Relaxed structures: TaWGe

In TaWGe, one Ta atom in 9 was replaced by Zr, Nb or Hf. All runs used one cell of 27 atoms, in which the atoms and the lattice relaxed.

TaWGe (P31m), relaxed in r2SCAN+SOC:
{"group": "P31m", "cell": {"a": 7.048, "c": 3.33}, "sites": [["Ge", "1a", 0, 0, 0.0002], ["Ge", "2b", "1/3", "2/3", 0.4998], ["Ta", "3c", 0, 0.6019, 0.9998], ["W", "3c", 0, 0.2626, 0.5002]]}

Zr substituting for Ta in TaWGe (P31m), 1 in 9, relaxed in r2SCAN:
27
Lattice="3.5304 -6.1148 -3.3424 -7.0718 -0.0064 -3.3424 3.5414 6.1211 -3.3424" pbc="T T T"
W -0.917 1.588 -8.403
W -0.952 -1.599 -8.327
W 1.86 0.025 -8.327
Ta -2.14 -3.686 -6.686
Ta 1.405 -2.434 -6.669
Ta -2.819 0.025 -6.692
Ge -0.009 0.016 -6.679
Ta 4.262 0.01 -6.686
Ta 1.388 2.454 -6.692
Zr -2.107 3.65 -6.688
Ge -3.513 6.085 -6.691
W 2.604 -4.51 -5.003
Ge -0.006 -4.079 -5.015
Ge -3.529 -2.032 -5.047
Ge 3.536 -2.034 -5.015
W -0.932 -1.609 -5.018
W -5.207 0.021 -5.038
W 1.859 0.002 -5.018
W -0.92 1.593 -4.976
Ge -3.531 2.033 -4.978
Ge 3.524 2.04 -5.047
Ge 0.005 4.075 -4.978
W 2.585 4.52 -5.038
Ta 1.409 -2.44 -3.356
Ta -2.836 -0.036 -3.335
Ge 0.002 -0.003 -3.341
Ta 1.45 2.438 -3.335

Zr substituting for Ta in TaWGe (P31m), 1 in 9, relaxed in PBEsol:
27
Lattice="3.5212 -6.0989 -3.316 -7.0533 -0.0063 -3.3158 3.5321 6.1051 -3.3158" pbc="T T T"
W -0.95 -1.597 -8.262
W 1.858 0.024 -8.262
W -0.915 1.586 -8.335
Ta -2.137 -3.683 -6.633
Ta 1.399 -2.423 -6.615
Ta -2.804 0.029 -6.638
Ge -0.008 0.014 -6.626
Ta 4.258 0.009 -6.633
Ta 1.377 2.443 -6.638
Zr -2.104 3.644 -6.635
Ge -3.503 6.067 -6.639
W 2.597 -4.498 -4.964
Ge -0.007 -4.069 -4.974
Ge -3.521 -2.027 -5.007
Ge 3.527 -2.029 -4.974
W -0.932 -1.606 -4.979
W -5.19 0.02 -4.997
W 1.857 0.004 -4.979
Ge 3.516 2.036 -5.007
W 2.578 4.505 -4.997
W -0.919 1.591 -4.939
Ge -3.522 2.03 -4.939
Ge 0.003 4.065 -4.939
Ta 1.402 -2.428 -3.33
Ta -2.823 -0.034 -3.309
Ge 0.003 -0.004 -3.315
Ta 1.441 2.428 -3.309

Zr substituting for Ta in TaWGe (P31m), 1 in 9, relaxed in r2SCAN+SOC:
27
Lattice="3.5275 -6.1099 -3.3479 -7.0652 -0.0059 -3.3479 3.5377 6.1157 -3.3479" pbc="T T T"
W -0.915 1.585 -8.419
W -0.95 -1.594 -8.339
W 1.856 0.025 -8.339
Ta -2.138 -3.685 -6.698
Ta 1.402 -2.428 -6.679
Ta -2.815 0.027 -6.703
Ge -0.011 0.019 -6.689
Ta 4.26 0.009 -6.698
Ta 1.384 2.451 -6.703
Zr -2.106 3.647 -6.699
Ge -3.51 6.079 -6.702
Ge -3.526 -2.03 -5.055
Ge 3.521 2.038 -5.055
W 2.603 -4.509 -5.011
Ge -0.006 -4.076 -5.024
Ge 3.533 -2.033 -5.024
W -0.929 -1.605 -5.027
W -5.204 0.021 -5.046
W 1.855 0.002 -5.027
W -0.918 1.59 -4.982
Ge -3.528 2.032 -4.987
Ge 0.004 4.071 -4.987
W 2.584 4.518 -5.046
Ta 1.407 -2.437 -3.364
Ta -2.83 -0.036 -3.34
Ge 0.002 -0.004 -3.346
Ta 1.446 2.433 -3.34

Zr substituting for Ta in TaWGe (P31m), 1 in 9, relaxed in HSE06:
27
Lattice="3.5251 -6.1056 -3.3363 -7.0609 -0.0063 -3.3362 3.5359 6.1118 -3.3362" pbc="T T T"
W -0.916 1.586 -8.386
W -0.951 -1.597 -8.313
W 1.858 0.025 -8.313
Ta -2.137 -3.68 -6.674
Ta 1.404 -2.431 -6.659
Ta -2.815 0.022 -6.679
Ge -0.008 0.014 -6.667
Ta 4.255 0.01 -6.674
Ta 1.388 2.449 -6.679
Zr -2.105 3.646 -6.675
Ge -3.509 6.077 -6.678
W 2.599 -4.502 -4.993
Ge -0.006 -4.073 -5.006
Ge -3.525 -2.03 -5.035
Ge 3.53 -2.032 -5.006
W -0.93 -1.608 -5.009
W -5.199 0.021 -5.028
W 1.858 0.002 -5.009
W -0.919 1.591 -4.97
Ge -3.526 2.031 -4.972
Ge 3.521 2.038 -5.035
Ge 0.004 4.069 -4.972
W 2.581 4.513 -5.028
Ta 1.406 -2.436 -3.347
Ta -2.833 -0.036 -3.329
Ge 0.001 -0.001 -3.336
Ta 1.448 2.436 -3.329

Nb substituting for Ta in TaWGe (P31m), 1 in 9, relaxed in r2SCAN:
27
Lattice="3.5271 -6.109 -3.3313 -7.0498 0.0024 -3.3312 3.5228 6.1065 -3.3312" pbc="T T T"
W -0.929 -1.604 -8.323
W 1.854 0.003 -8.323
W -0.923 1.599 -8.337
Ta -2.125 -3.675 -6.663
Ta 1.405 -2.434 -6.659
Ta -2.805 0.011 -6.663
Ge 0 -0.001 -6.661
Ta 4.245 0.003 -6.663
Ta 1.394 2.435 -6.663
Nb -2.114 3.661 -6.664
Ge -3.519 6.095 -6.664
W 2.602 -4.506 -4.993
Ge -0.001 -4.07 -4.996
Ge -3.526 -2.032 -5
Ge 3.526 -2.034 -4.996
W -0.927 -1.604 -4.996
W -5.194 0.007 -5.001
W 1.853 0.001 -4.996
W -0.924 1.6 -4.991
Ge -3.526 2.041 -4.996
Ge 3.523 2.037 -5
Ge -0.005 4.074 -4.996
W 2.591 4.502 -5.001
Ta 1.407 -2.436 -3.335
Ta -2.809 0.005 -3.331
Ge 0.002 -0.003 -3.329
Ta 1.4 2.435 -3.331

Nb substituting for Ta in TaWGe (P31m), 1 in 9, relaxed in PBEsol:
27
Lattice="3.5198 -6.0965 -3.3023 -7.0354 0.0024 -3.3023 3.5156 6.0941 -3.3023" pbc="T T T"
W -0.929 -1.603 -8.251
W 1.853 0.003 -8.251
W -0.923 1.598 -8.264
Ta -2.124 -3.674 -6.605
Ta 1.399 -2.424 -6.602
Ta -2.792 0.01 -6.605
Ge 0.001 -0.001 -6.604
Ta 4.243 0.002 -6.605
Ta 1.387 2.423 -6.605
Nb -2.113 3.66 -6.606
Ge -3.511 6.081 -6.607
Ge -0.001 -4.062 -4.952
Ge -3.519 -2.028 -4.956
Ge 3.518 -2.03 -4.952
W -0.927 -1.603 -4.952
W -5.181 0.007 -4.957
W 1.852 0.001 -4.952
Ge -3.518 2.038 -4.954
Ge 3.516 2.034 -4.956
Ge -0.006 4.065 -4.954
W 2.584 4.49 -4.957
W 2.595 -4.495 -4.949
W -0.924 1.6 -4.948
Ta 1.4 -2.425 -3.305
Ta -2.797 0.005 -3.303
Ge 0.002 -0.003 -3.3
Ta 1.394 2.425 -3.303

Nb substituting for Ta in TaWGe (P31m), 1 in 9, relaxed in r2SCAN+SOC:
27
Lattice="3.5252 -6.1058 -3.3331 -7.047 0.002 -3.3331 3.5218 6.1039 -3.3331" pbc="T T T"
W -0.929 -1.602 -8.327
W 1.852 0.004 -8.327
W -0.922 1.597 -8.342
Ta -2.125 -3.675 -6.667
Ta 1.404 -2.432 -6.663
Ta -2.802 0.011 -6.667
Ge 0 0 -6.665
Ta 4.246 0.003 -6.667
Ta 1.392 2.432 -6.667
Nb -2.113 3.66 -6.668
Ge -3.517 6.091 -6.668
W 2.601 -4.505 -4.995
Ge -0.002 -4.068 -4.999
Ge -3.524 -2.031 -5.003
Ge 3.524 -2.033 -4.999
W -0.927 -1.602 -4.998
W -5.193 0.007 -5.004
W 1.851 0.001 -4.998
W -0.923 1.599 -4.992
Ge -3.524 2.04 -4.999
Ge 3.521 2.037 -5.003
Ge -0.005 4.072 -4.999
W 2.59 4.501 -5.004
Ta 1.405 -2.434 -3.337
Ta -2.806 0.005 -3.334
Ge 0.002 -0.003 -3.33
Ta 1.399 2.433 -3.334

Nb substituting for Ta in TaWGe (P31m), 1 in 9, relaxed in HSE06:
27
Lattice="3.5198 -6.0964 -3.329 -7.0348 0.0027 -3.3289 3.5151 6.0937 -3.3289" pbc="T T T"
W -0.926 -1.601 -8.319
W 1.849 0.002 -8.319
W -0.921 1.596 -8.329
Ta -2.12 -3.666 -6.658
Ta 1.403 -2.43 -6.655
Ta -2.8 0.009 -6.658
Ge 0.001 -0.002 -6.657
Ta 4.235 0.003 -6.658
Ta 1.392 2.43 -6.658
Nb -2.109 3.653 -6.659
Ge -3.512 6.082 -6.66
W 2.596 -4.497 -4.99
Ge -0.001 -4.062 -4.993
Ge -3.519 -2.029 -4.994
Ge 3.518 -2.03 -4.993
W -0.926 -1.6 -4.992
W -5.184 0.006 -4.996
W 1.849 0.001 -4.992
W -0.922 1.598 -4.989
Ge -3.518 2.038 -4.995
Ge 3.517 2.034 -4.994
Ge -0.006 4.065 -4.995
W 2.586 4.492 -4.996
Ta 1.404 -2.432 -3.332
Ta -2.804 0.007 -3.329
Ge 0.002 -0.003 -3.326
Ta 1.396 2.431 -3.329

Hf substituting for Ta in TaWGe (P31m), 1 in 9, relaxed in r2SCAN:
27
Lattice="3.529 -6.1124 -3.3367 -7.0706 -0.0073 -3.3366 3.5417 6.1197 -3.3366" pbc="T T T"
W -0.919 1.592 -8.38
W -0.95 -1.601 -8.317
W 1.861 0.022 -8.317
Ta -2.136 -3.685 -6.674
Ta 1.405 -2.433 -6.665
Ta -2.82 0.015 -6.679
Ge -0.008 0.013 -6.668
Ta 4.259 0.007 -6.674
Ta 1.397 2.45 -6.679
Hf -2.113 3.659 -6.675
Ge -3.515 6.088 -6.677
W 2.602 -4.507 -4.995
Ge -0.004 -4.078 -5.006
Ge -3.531 -2.036 -5.03
Ge 3.533 -2.036 -5.006
W -0.931 -1.61 -5.009
W -5.207 0.016 -5.026
W 1.86 0.002 -5.009
W -0.922 1.597 -4.977
Ge -3.53 2.033 -4.978
Ge 3.528 2.04 -5.03
Ge 0.004 4.073 -4.978
W 2.589 4.518 -5.026
Ta 1.406 -2.436 -3.343
Ta -2.835 -0.033 -3.331
Ge 0 0.001 -3.337
Ta 1.447 2.439 -3.331

Hf substituting for Ta in TaWGe (P31m), 1 in 9, relaxed in PBEsol:
27
Lattice="3.5202 -6.0972 -3.3109 -7.053 -0.0073 -3.3107 3.5328 6.1044 -3.3107" pbc="T T T"
W -0.948 -1.599 -8.253
W 1.858 0.021 -8.253
W -0.918 1.589 -8.314
Ta -2.134 -3.682 -6.622
Ta 1.398 -2.422 -6.611
Ta -2.805 0.019 -6.627
Ge -0.007 0.012 -6.617
Ta 4.255 0.007 -6.622
Ta 1.386 2.439 -6.627
Hf -2.109 3.653 -6.624
Ge -3.505 6.071 -6.627
W 2.595 -4.495 -4.957
Ge -0.004 -4.068 -4.967
Ge -3.523 -2.03 -4.992
Ge 3.525 -2.03 -4.967
W -0.931 -1.607 -4.971
W -5.191 0.016 -4.986
W 1.857 0.003 -4.971
Ge 3.52 2.036 -4.992
W 2.582 4.504 -4.986
W -0.921 1.595 -4.939
Ge -3.521 2.029 -4.939
Ge 0.003 4.064 -4.939
Ta 1.4 -2.425 -3.319
Ta -2.822 -0.032 -3.305
Ge 0.001 -0.001 -3.311
Ta 1.438 2.428 -3.305

Hf substituting for Ta in TaWGe (P31m), 1 in 9, relaxed in r2SCAN+SOC:
27
Lattice="3.5262 -6.1076 -3.3418 -7.0637 -0.0065 -3.3418 3.5375 6.1141 -3.3418" pbc="T T T"
W -0.917 1.589 -8.394
W -0.947 -1.597 -8.328
W 1.856 0.021 -8.328
Ta -2.134 -3.684 -6.684
Ta 1.402 -2.428 -6.674
Ta -2.815 0.017 -6.69
Ge -0.009 0.015 -6.678
Ta 4.257 0.006 -6.684
Ta 1.393 2.446 -6.69
Hf -2.111 3.657 -6.686
Ge -3.511 6.082 -6.688
W 2.602 -4.506 -5.002
Ge -0.003 -4.075 -5.014
Ge -3.528 -2.033 -5.038
Ge 3.53 -2.035 -5.014
W -0.929 -1.606 -5.017
W -5.204 0.016 -5.034
W 1.855 0.001 -5.017
W -0.921 1.594 -4.983
Ge -3.526 2.032 -4.986
Ge 3.525 2.038 -5.038
Ge 0.003 4.07 -4.986
W 2.588 4.515 -5.034
Ta 1.405 -2.433 -3.35
Ta -2.829 -0.032 -3.336
Ge 0 0 -3.342
Ta 1.442 2.434 -3.336

Hf substituting for Ta in TaWGe (P31m), 1 in 9, relaxed in HSE06:
27
Lattice="3.5237 -6.1031 -3.3326 -7.0608 -0.0079 -3.3325 3.5372 6.1109 -3.3325" pbc="T T T"
W -0.918 1.59 -8.37
W -0.949 -1.598 -8.306
W 1.859 0.023 -8.306
Ta -2.133 -3.679 -6.666
Ta 1.403 -2.43 -6.658
Ta -2.816 0.013 -6.671
Ge -0.008 0.013 -6.66
Ta 4.253 0.008 -6.666
Ta 1.397 2.446 -6.671
Hf -2.11 3.654 -6.667
Ge -3.511 6.081 -6.669
W 2.598 -4.499 -4.989
Ge -0.003 -4.071 -5
Ge -3.526 -2.033 -5.024
Ge 3.528 -2.033 -5
W -0.93 -1.608 -5.003
W -5.2 0.017 -5.02
W 1.858 0.001 -5.003
W -0.921 1.594 -4.97
Ge -3.525 2.028 -4.971
Ge 3.524 2.037 -5.024
Ge 0.006 4.067 -4.971
W 2.586 4.512 -5.02
Ta 1.404 -2.432 -3.337
Ta -2.833 -0.036 -3.326
Ge -0.001 0.002 -3.334
Ta 1.447 2.436 -3.326
